V2CoBC (Pnnm)

The starting structure is that of V2IrB2 (Pnnm), with Ir replaced by Co, and the B on one of its sites replaced by C.

Method
VASP relaxed the atoms and the lattice in PBE, with PBE PAW potentials (B, C, V_pv, Co), a 520 eV cutoff, Gaussian smearing of 0.1 eV and 4×3×9 k-points along the computed cell's own vectors. The spins are collinear and spin–orbit coupling is left out, so no moment has an orbital part. An atom's moment is the part within a sphere round it, so the atoms' moments needn't add up to the cell's.

Computing times, on virtual CPUs of a shared server
Method | k-points | Work | Runs | Total CPU time
PBE (VASP) | 4×3×9 | 1 cell of 20 atoms, relaxed | 5 | 2.9 h
A total includes any relaxation, mostly from another method's geometry, and further runs for band edges, spin states, other properties or references, whose cells and meshes can differ.

The PBE formation energy is against the pure elements, each relaxed by the same method, and has no fitted corrections. In a test on known compounds, such values lay typically 0.05 eV per atom from measured enthalpies, and over 0.18 in one case of ten. It doesn't show whether the crystal is stable against other compounds.

Structure
The crystal is orthorhombic (Pnnm). Its 20-atom cell in extended XYZ format, in Å:
20
Lattice="6.9605 0 0 0 8.7445 0 0 0 3.0167" pbc="T T T"
B 0.958 2.294 1.508
B 6.003 6.45 1.508
B 2.522 6.667 0
B 4.438 2.078 0
C 1.099 3.923 1.508
C 5.861 4.821 1.508
C 2.381 8.296 0
C 4.58 0.449 0
V 5.846 1.131 1.508
V 1.115 7.614 1.508
V 4.595 5.503 0
V 2.366 3.241 0
V 3.886 7.629 1.508
V 3.074 1.116 1.508
V 6.555 3.256 0
V 0.406 5.488 0
Co 4.422 3.429 1.508
Co 2.539 5.316 1.508
Co 6.019 7.801 0
Co 0.942 0.944 0

Spin moments in μB, in the same order of atoms:
PBE: 0.00 0.00 0.00 0.00 0.00 0.00 0.00 0.00 0.00 0.00 0.00 0.00 0.00 0.00 0.00 0.00 0.01 0.01 0.01 0.01

Results
Property | Method and value
Net spin moment of the 20-atom cell | PBE gives 0.07 μB
Formation energy | PBE gives −0.407 eV/atom
Volume | PBE gives 9.18 Å³ per atom

In PBE the state given has no atom with a moment of 0.1 μB or more, and no gap or one of under 0.1 eV. Its spins started with sizes of 2.5 μB on V and 2.5 μB on Co. The crystal was first relaxed from a start with parallel spins, and two other patterns of signs were then tried at that geometry. Both ended with much the same moments as the first. An order that wasn't tried may lie lower. The relaxation kept the symmetry of the atoms and their starting spins. Any distortions of under 0.02 Å were then averaged out.